Relaxed structures: Nb4Ru5Zn

Films of Nb4Ru5Zn with (110) faces were cut to different thicknesses. Each has the bulk's composition, and bare surfaces. The in-plane lattice was held at the bulk's, and all atoms relaxed.

Nb4Ru5Zn (P4/mmm), relaxed in PBEsol:
{"group": "P4/mmm", "cell": {"a": 3.146, "c": 15.194}, "sites": [["Nb", "2g", 0, 0, 0.1023], ["Nb", "2g", 0, 0, 0.3109], ["Ru", "1c", 0.5, 0.5, 0], ["Ru", "2h", 0.5, 0.5, 0.2036], ["Ru", "2h", 0.5, 0.5, 0.4028], ["Zn", "1b", 0, 0, 0.5]]}

Nb4Ru5Zn (P4/mmm), relaxed in r2SCAN+D3(BJ)-ATM:
{"group": "P4/mmm", "cell": {"a": 3.148, "c": 15.352}, "sites": [["Nb", "2g", 0, 0, 0.1022], ["Nb", "2g", 0, 0, 0.3118], ["Ru", "1c", 0.5, 0.5, 0], ["Ru", "2h", 0.5, 0.5, 0.2049], ["Ru", "2h", 0.5, 0.5, 0.403], ["Zn", "1b", 0, 0, 0.5]]}

The (110) surface of Nb4Ru5Zn (P4/mmm), 4.4 Å film, relaxed in r2SCAN:
20
Lattice="15.3895 0 0 0 4.462 0 0 0 15.2234" pbc="T T F"
Zn 7.695 2.231 6.338
Nb 1.614 2.231 6.504
Nb 4.845 2.231 6.513
Nb 10.545 2.231 6.513
Nb 13.776 2.231 6.504
Ru 0 0 6.707
Ru 3.096 0 6.689
Ru 6.176 0 6.665
Ru 9.213 0 6.665
Ru 12.293 0 6.689
Ru 0 2.231 8.516
Ru 3.096 2.231 8.534
Ru 12.293 2.231 8.534
Ru 6.176 2.231 8.558
Ru 9.213 2.231 8.558
Nb 1.614 0 8.72
Nb 4.845 0 8.711
Nb 10.545 0 8.711
Nb 13.776 0 8.72
Zn 7.695 0 8.885

The (110) surface of Nb4Ru5Zn (P4/mmm), 4.4 Å film, relaxed in PBEsol:
20
Lattice="15.1953 0 0 0 4.449 0 0 0 15.2234" pbc="T T F"
Zn 7.598 2.224 6.273
Nb 1.598 2.224 6.511
Nb 4.795 2.224 6.509
Nb 10.4 2.224 6.509
Nb 13.597 2.224 6.511
Ru 0 0 6.711
Ru 3.08 0 6.695
Ru 6.139 0 6.683
Ru 9.057 0 6.683
Ru 12.115 0 6.695
Ru 0 2.224 8.512
Ru 3.08 2.224 8.528
Ru 6.139 2.224 8.54
Ru 9.057 2.224 8.54
Ru 12.115 2.224 8.528
Nb 1.598 0 8.712
Nb 4.795 0 8.715
Nb 10.4 0 8.715
Nb 13.597 0 8.712
Zn 7.598 0 8.951

The (110) surface of Nb4Ru5Zn (P4/mmm), 4.4 Å film, relaxed in r2SCAN+D3(BJ)-ATM:
20
Lattice="15.3568 0 0 0 4.451 0 0 0 15.2234" pbc="T T F"
Zn 7.678 2.226 6.329
Nb 1.61 2.226 6.5
Nb 4.836 2.226 6.508
Nb 10.521 2.226 6.508
Nb 13.746 2.226 6.5
Ru 0 0 6.706
Ru 3.094 0 6.689
Ru 6.17 0 6.668
Ru 9.187 0 6.668
Ru 12.263 0 6.689
Ru 0 2.226 8.517
Ru 3.094 2.226 8.534
Ru 12.263 2.226 8.534
Ru 6.17 2.226 8.556
Ru 9.187 2.226 8.556
Nb 1.61 0 8.723
Nb 4.836 0 8.716
Nb 10.521 0 8.716
Nb 13.746 0 8.723
Zn 7.678 0 8.894

The (110) surface of Nb4Ru5Zn (P4/mmm), 6.7 Å film, relaxed in r2SCAN:
30
Lattice="15.3895 0 0 0 4.462 0 0 0 17.4468" pbc="T T F"
Zn 7.695 2.231 6.261
Nb 1.614 2.231 6.434
Nb 13.775 2.231 6.434
Nb 4.845 2.231 6.451
Nb 10.545 2.231 6.451
Ru 6.215 0 6.644
Ru 9.174 0 6.644
Ru 0 0 6.678
Ru 3.11 0 6.677
Ru 12.28 0 6.677
Nb 1.586 0 8.723
Nb 4.785 0 8.723
Zn 7.695 0 8.723
Nb 10.604 0 8.723
Nb 13.803 0 8.723
Ru 0 2.231 8.723
Ru 3.045 2.231 8.723
Ru 6.126 2.231 8.723
Ru 9.263 2.231 8.723
Ru 12.344 2.231 8.723
Ru 0 0 10.768
Ru 3.11 0 10.77
Ru 6.215 0 10.803
Ru 9.174 0 10.803
Ru 12.28 0 10.77
Nb 1.614 2.231 11.013
Nb 4.845 2.231 10.996
Nb 10.545 2.231 10.996
Nb 13.775 2.231 11.013
Zn 7.695 2.231 11.185

The (110) surface of Nb4Ru5Zn (P4/mmm), 6.7 Å film, relaxed in PBEsol:
30
Lattice="15.1953 0 0 0 4.449 0 0 0 17.4468" pbc="T T F"
Zn 7.598 2.224 6.258
Nb 1.594 2.224 6.455
Nb 4.784 2.224 6.471
Nb 10.411 2.224 6.471
Nb 13.602 2.224 6.455
Ru 6.145 0 6.644
Ru 9.05 0 6.644
Ru 0 0 6.684
Ru 3.08 0 6.679
Ru 12.116 0 6.679
Nb 1.572 0 8.723
Nb 4.733 0 8.723
Zn 7.598 0 8.723
Nb 10.462 0 8.723
Nb 13.623 0 8.723
Ru 0 2.224 8.723
Ru 3.022 2.224 8.723
Ru 6.08 2.224 8.723
Ru 9.115 2.224 8.723
Ru 12.174 2.224 8.723
Ru 0 0 10.763
Ru 3.08 0 10.768
Ru 6.145 0 10.803
Ru 9.05 0 10.803
Ru 12.116 0 10.768
Nb 1.594 2.224 10.992
Nb 4.784 2.224 10.975
Nb 10.411 2.224 10.975
Nb 13.602 2.224 10.992
Zn 7.598 2.224 11.189

The (110) surface of Nb4Ru5Zn (P4/mmm), 6.7 Å film, relaxed in r2SCAN+D3(BJ)-ATM:
30
Lattice="15.3568 0 0 0 4.451 0 0 0 17.4468" pbc="T T F"
Zn 7.678 2.226 6.269
Nb 1.61 2.226 6.434
Nb 13.747 2.226 6.434
Nb 4.833 2.226 6.453
Nb 10.524 2.226 6.453
Ru 6.206 0 6.645
Ru 9.151 0 6.645
Ru 0 0 6.68
Ru 3.105 0 6.678
Ru 12.252 0 6.678
Nb 1.583 0 8.723
Nb 4.777 0 8.723
Zn 7.678 0 8.723
Nb 10.58 0 8.723
Nb 13.774 0 8.723
Ru 0 2.226 8.723
Ru 3.043 2.226 8.723
Ru 6.12 2.226 8.723
Ru 9.237 2.226 8.723
Ru 12.314 2.226 8.723
Ru 0 0 10.767
Ru 3.105 0 10.769
Ru 6.206 0 10.801
Ru 9.151 0 10.801
Ru 12.252 0 10.769
Nb 1.61 2.226 11.013
Nb 4.833 2.226 10.994
Nb 10.524 2.226 10.994
Nb 13.747 2.226 11.013
Zn 7.678 2.226 11.178

The (110) surface of Nb4Ru5Zn (P4/mmm), 8.9 Å film, relaxed in r2SCAN:
40
Lattice="15.3895 0 0 0 4.462 0 0 0 19.6702" pbc="T T F"
Zn 7.695 2.231 6.274
Nb 1.609 2.231 6.403
Nb 4.841 2.231 6.424
Nb 10.549 2.231 6.424
Nb 13.781 2.231 6.403
Ru 0 0 6.7
Ru 3.094 0 6.68
Ru 6.235 0 6.668
Ru 9.155 0 6.668
Ru 12.295 0 6.68
Nb 1.601 0 8.68
Nb 4.811 0 8.671
Nb 10.579 0 8.671
Nb 13.789 0 8.68
Ru 0 2.231 8.702
Ru 3.09 2.231 8.69
Ru 6.155 2.231 8.688
Ru 9.234 2.231 8.688
Ru 12.299 2.231 8.69
Zn 7.695 0 8.812
Zn 7.695 2.231 10.858
Ru 0 0 10.969
Ru 3.09 0 10.98
Ru 6.155 0 10.982
Ru 9.234 0 10.982
Ru 12.299 0 10.98
Nb 1.601 2.231 10.99
Nb 4.811 2.231 10.999
Nb 10.579 2.231 10.999
Nb 13.789 2.231 10.99
Ru 0 2.231 12.97
Ru 3.094 2.231 12.991
Ru 6.235 2.231 13.002
Ru 9.155 2.231 13.002
Ru 12.295 2.231 12.991
Nb 4.841 0 13.246
Nb 10.549 0 13.246
Nb 1.609 0 13.267
Nb 13.781 0 13.267
Zn 7.695 0 13.396

The (110) surface of Nb4Ru5Zn (P4/mmm), 8.9 Å film, relaxed in PBEsol:
40
Lattice="15.1953 0 0 0 4.449 0 0 0 19.6702" pbc="T T F"
Zn 7.598 2.224 6.263
Nb 1.585 2.224 6.439
Nb 4.774 2.224 6.449
Nb 10.421 2.224 6.449
Nb 13.61 2.224 6.439
Ru 0 0 6.705
Ru 3.064 0 6.689
Ru 6.167 0 6.674
Ru 9.028 0 6.674
Ru 12.131 0 6.689
Nb 1.584 0 8.697
Nb 4.755 0 8.683
Nb 10.44 0 8.683
Nb 13.612 0 8.697
Ru 0 2.224 8.697
Ru 3.067 2.224 8.692
Ru 6.098 2.224 8.682
Ru 9.097 2.224 8.682
Ru 12.129 2.224 8.692
Zn 7.598 0 8.817
Zn 7.598 2.224 10.853
Ru 0 0 10.973
Ru 3.067 0 10.978
Ru 6.098 0 10.988
Ru 9.097 0 10.988
Ru 12.129 0 10.978
Nb 1.584 2.224 10.973
Nb 4.755 2.224 10.987
Nb 10.44 2.224 10.987
Nb 13.612 2.224 10.973
Ru 0 2.224 12.965
Ru 3.064 2.224 12.981
Ru 6.167 2.224 12.997
Ru 9.028 2.224 12.997
Ru 12.131 2.224 12.981
Nb 1.585 0 13.231
Nb 4.774 0 13.221
Nb 10.421 0 13.221
Nb 13.61 0 13.231
Zn 7.598 0 13.407

The (110) surface of Nb4Ru5Zn (P4/mmm), 8.9 Å film, relaxed in r2SCAN+D3(BJ)-ATM:
40
Lattice="15.3568 0 0 0 4.451 0 0 0 19.6702" pbc="T T F"
Zn 7.678 2.226 6.277
Nb 1.605 2.226 6.405
Nb 4.83 2.226 6.427
Nb 10.527 2.226 6.427
Nb 13.752 2.226 6.405
Ru 0 0 6.705
Ru 3.09 0 6.685
Ru 6.225 0 6.672
Ru 9.132 0 6.672
Ru 12.267 0 6.685
Nb 1.597 0 8.684
Nb 4.801 0 8.676
Nb 10.555 0 8.676
Nb 13.759 0 8.684
Ru 0 2.226 8.706
Ru 3.086 2.226 8.694
Ru 6.147 2.226 8.691
Ru 9.209 2.226 8.691
Ru 12.271 2.226 8.694
Zn 7.678 0 8.815
Zn 7.678 2.226 10.855
Ru 0 0 10.964
Ru 3.086 0 10.976
Ru 6.147 0 10.979
Ru 9.209 0 10.979
Ru 12.271 0 10.976
Nb 1.597 2.226 10.986
Nb 4.801 2.226 10.994
Nb 10.555 2.226 10.994
Nb 13.759 2.226 10.986
Ru 0 2.226 12.966
Ru 3.09 2.226 12.985
Ru 6.225 2.226 12.998
Ru 9.132 2.226 12.998
Ru 12.267 2.226 12.985
Nb 4.83 0 13.243
Nb 10.527 0 13.243
Nb 1.605 0 13.266
Nb 13.752 0 13.266
Zn 7.678 0 13.393
